Relaxed structures: TiO2

Biaxial strain was applied to TiO2 in the (001) plane. Positive strain is tensile. The atoms and the rest of the lattice relaxed, so that the only stress is the imposed one.

TiO2 (I41/amd), -2.4% biaxial strain in the (001) plane, relaxed in PBE (VASP):
{"group": "I4_1/amd", "origin": 2, "cell": {"a": 3.711, "c": 10.088}, "sites": [["O", "8e", 0, 0.25, 0.1731], ["Ti", "4b", 0, 0.25, 0.375]]}
